Relaxed structures: Sr2TiRuO6

In Sr2TiRuO6, one O atom in 24 (next to 2 Ru) was replaced by H or N. All runs used one cell of 40 atoms, in which the atoms and the lattice relaxed.

H substituting for O (next to 2 Ru) in Sr2TiRuO6 (P4/mmm), 1 in 24, relaxed in r2SCAN (VASP):
{"group": "I4/mmm", "cell": {"a": 7.886, "c": 15.405}, "sites": [["H", "2a", 0, 0, 0], ["O", "2b", 0, 0, 0.5], ["O", "4c", 0, 0.5, 0], ["O", "4d", 0, 0.5, 0.25], ["O", "4e", 0, 0, 0.25], ["O", "16n", 0, 0.2516, 0.1213], ["O", "16n", 0, 0.2531, 0.3751], ["Ru", "4e", 0, 0, 0.1201], ["Ru", "4e", 0, 0, 0.376], ["Sr", "8f", 0.25, 0.25, 0.25], ["Sr", "8h", 0.2476, 0.2476, 0.5], ["Ti", "8g", 0, 0.5, 0.1243]]}

H substituting for O (next to 2 Ru) in Sr2TiRuO6 (P4/mmm), 1 in 24, relaxed in PBEsol (Quantum ESPRESSO):
{"group": "I4/mmm", "cell": {"a": 7.833, "c": 15.316}, "sites": [["H", "2a", 0, 0, 0], ["O", "2b", 0, 0, 0.5], ["O", "4c", 0, 0.5, 0], ["O", "4d", 0, 0.5, 0.25], ["O", "4e", 0, 0, 0.249], ["O", "16n", 0, 0.2515, 0.1211], ["O", "16n", 0, 0.2523, 0.3747], ["Ru", "4e", 0, 0, 0.1202], ["Ru", "4e", 0, 0, 0.3754], ["Sr", "8f", 0.25, 0.25, 0.25], ["Sr", "8h", 0.2474, 0.2474, 0.5], ["Ti", "8g", 0, 0.5, 0.1244]]}

N substituting for O (next to 2 Ru) in Sr2TiRuO6 (P4/mmm), 1 in 24, relaxed in r2SCAN (VASP):
{"group": "I4/mmm", "cell": {"a": 7.899, "c": 15.416}, "sites": [["N", "2a", 0, 0, 0], ["O", "2b", 0, 0, 0.5], ["O", "4c", 0, 0.5, 0], ["O", "4d", 0, 0.5, 0.25], ["O", "4e", 0, 0, 0.2495], ["O", "16n", 0, 0.252, 0.3752], ["O", "16n", 0, 0.2535, 0.1244], ["Ru", "4e", 0, 0, 0.1155], ["Ru", "4e", 0, 0, 0.3759], ["Sr", "8f", 0.25, 0.25, 0.25], ["Sr", "8h", 0.246, 0.246, 0.5], ["Ti", "8g", 0, 0.5, 0.125]]}

N substituting for O (next to 2 Ru) in Sr2TiRuO6 (P4/mmm), 1 in 24, relaxed in PBEsol (Quantum ESPRESSO):
{"group": "I4/mmm", "cell": {"a": 7.835, "c": 15.368}, "sites": [["N", "2a", 0, 0, 0], ["O", "2b", 0, 0, 0.5], ["O", "4c", 0, 0.5, 0], ["O", "4d", 0, 0.5, 0.25], ["O", "4e", 0, 0, 0.2487], ["O", "16n", 0, 0.2515, 0.3749], ["O", "16n", 0, 0.2529, 0.1244], ["Ru", "4e", 0, 0, 0.1162], ["Ru", "4e", 0, 0, 0.3754], ["Sr", "8f", 0.25, 0.25, 0.25], ["Sr", "8h", 0.246, 0.246, 0.5], ["Ti", "8g", 0, 0.5, 0.1251]]}
